Relaxed structures: TaNb2N3

In TaNb2N3, every Nb atom was replaced by Ti or W. Each began in the structure of TaNb2N3, and the atoms and the lattice relaxed within its symmetry.

TaNb2N3 (R32), relaxed in rSCAN (VASP):
{"group": "R32", "cell": {"a": 5.124, "c": 8.674}, "sites": [["N", "9e", 0, 0.3383, 0.5], ["Nb", "6c", 0, 0, 0.3341], ["Ta", "3a", 0, 0, 0]]}

TaTi2N3 (R32), relaxed in PBEsol (GPAW):
{"group": "R32", "cell": {"a": 5.01, "c": 8.224}, "sites": [["N", "9e", 0, 0.3344, 0.5], ["Ta", "3a", 0, 0, 0], ["Ti", "6c", 0, 0, 0.3357]]}

TaTi2N3 (R32), relaxed in rSCAN (VASP):
{"group": "R32", "cell": {"a": 5.038, "c": 8.249}, "sites": [["N", "9e", 0, 0.3351, 0.5], ["Ta", "3a", 0, 0, 0], ["Ti", "6c", 0, 0, 0.3358]]}

TaW2N3 (R32), relaxed in rSCAN (VASP):
{"group": "R32", "cell": {"a": 4.992, "c": 8.614}, "sites": [["N", "9e", 0, 0.3331, 0.5], ["Ta", "3a", 0, 0, 0], ["W", "6c", 0, 0, 0.3328]]}

TaW2N3 (R32), held on the lattice of TaNb2N3, relaxed in r2SCAN (VASP):
{"group": "R32", "cell": {"a": 5.108, "c": 8.641}, "sites": [["N", "9e", 0, 0.3345, 0.5], ["Ta", "3a", 0, 0, 0], ["W", "6c", 0, 0, 0.3332]]}

TaW2N3 (R32), held on the lattice of TaNb2N3, relaxed in rSCAN (VASP):
{"group": "R32", "cell": {"a": 5.124, "c": 8.673}, "sites": [["N", "9e", 0, 0.3344, 0.5], ["Ta", "3a", 0, 0, 0], ["W", "6c", 0, 0, 0.3333]]}
